Crystal record: MnCoNi (I4mm)

MnCoNi was built from FeCoNi (Fmm2; itself made from Fe by substitution) by replacing Fe by Mn.

We optimised the atoms and lattice with plane-wave PBEsol in VASP, keeping the symmetry. For comparison we relaxed it with the machine-learned potential PET-OMat-S.

Computing times, on virtual CPUs of a shared server
Method | k-points | One run
PBEsol (VASP) | 15×15×15 | 46 s on 4 CPUs
r2SCAN+rVV10 (VASP) | 15×15×15 | 7.3 min on 4 CPUs
PET-OMat-S | n/a | under 1 s on 1 CPU
One run is the wall time to compute the 3-atom cell from scratch, at fixed geometry with those k-points, plus any analysis of its bands, orbitals and charges, which differs between methods.

The density of states is a broadened average over interpolated bands, and can be 20% or more from the value at the Fermi level itself. The properties listed below are for a state without spin. A further run found that under PBEsol a magnetic state lies lower, so the missing moment comes from the set-up and isn't that functional's prediction. The formation energy's elemental references include antiferromagnetic fcc Mn.

data_MnCoNi
_symmetry_space_group_name_H-M 'I4mm'
_symmetry_Int_Tables_number 107
_cell_length_a 2.419
_cell_length_b 2.419
_cell_length_c 10.39
_cell_angle_alpha 90
_cell_angle_beta 90
_cell_angle_gamma 90
loop_
_atom_site_label
_atom_site_fract_x
_atom_site_fract_y
_atom_site_fract_z
Mn1 0 0 0.3377
Co1 0 0 0.9945
Ni1 0 0 0.6679

At 0 K, PET-OMat-S finds no imaginary vibration in a supercell of 48 atoms.

Formation energy (eV/atom): PBEsol gives 0.017, PET-OMat-S gives 0.036
Volume per atom (Å³): PBEsol gives 10.13, PET-OMat-S gives 10.61
Bulk modulus (GPa): PET-OMat-S gives 95
Density of states within 0.4 eV of E_F (states/eV per atom): PBEsol gives 1.46

It has no band gap in PBEsol, and the states at the Fermi level are mainly Mn d, Co d and Ni d. The force field MEAM disagrees on the bulk modulus, giving 179 GPa.

A sample of this composition has been made, with a cell that fits Fm-3m (quoted by Mu et al., 2019).